Orthorhombic TaP2VO10 from first principles

This crystal was derived from TaNb2VO10 (Amm2; itself made from Ta2O5 by substitution) by replacing Nb by P.

How was it computed?
We optimised the atoms and lattice with plane-wave PBEsol in VASP, keeping the symmetry. We then ran r2SCAN (Quantum ESPRESSO) on the result. For comparison we relaxed it with the machine-learned potential CHGNet 0.3.0.

Computing times, on virtual CPUs of a shared server
Method | k-points | One run
PBEsol (VASP) | 5×6×6 | not given
r2SCAN (Quantum ESPRESSO) | 5×6×6 | 8.7 min on 12 CPUs
CHGNet 0.3.0 | n/a | under 1 s on 1 CPU
One run is the wall time to compute the 14-atom cell from scratch, at fixed geometry with those k-points, plus any analysis of its bands, orbitals and charges, which differs between methods.

A machine-learned potential finds that this structure, once disturbed, distorts and gains at least 128 meV per atom. The formation energy's elemental references include orthorhombic P. In PBEsol, the conduction edge lies off the points of symmetry and was only roughly located, which at times puts the electron mass 10% or more off.

Where are the atoms?
The crystal is orthorhombic (Amm2). Its primitive cell in extended XYZ format, in Å:
14
Lattice="0 0 6.5369 1.2676 -5.1905 0 5.3402 0.1738 0" pbc="T T T"
O 6.605 -5.014 0
O 1.391 -1.056 4.546
O 1.391 -1.056 1.991
O 3.14 -0.396 0
O 1.226 -2.918 0
O 3.235 -2.456 3.268
O 4.435 -3.367 1.474
O 4.435 -3.367 5.063
O 6.04 -2.916 3.268
O 4.432 -5.034 3.268
V 5.153 -3.912 0
P 4.625 -3.511 3.268
P 2.016 -1.531 3.268
Ta 1.435 -1.09 0

What does the calculation predict?
Property | Method and value
Band gap (eV) | PBEsol gives 1.85, r2SCAN gives 2.20
Formation energy (eV/atom) | PBEsol gives −2.151
Volume per atom (Å³) | PBEsol gives 13.05, CHGNet 0.3.0 gives 13.75
Harmonic-mean electron mass (m_e) | PBEsol gives 2.293

In PBEsol the gap is indirect; the valence edge is mainly O p; the conduction edge is mainly V d.

What is known of its stability?
At 0 K, CHGNet 0.3.0 finds it unstable, with imaginary vibration at the zone centre (down to 441i cm⁻¹).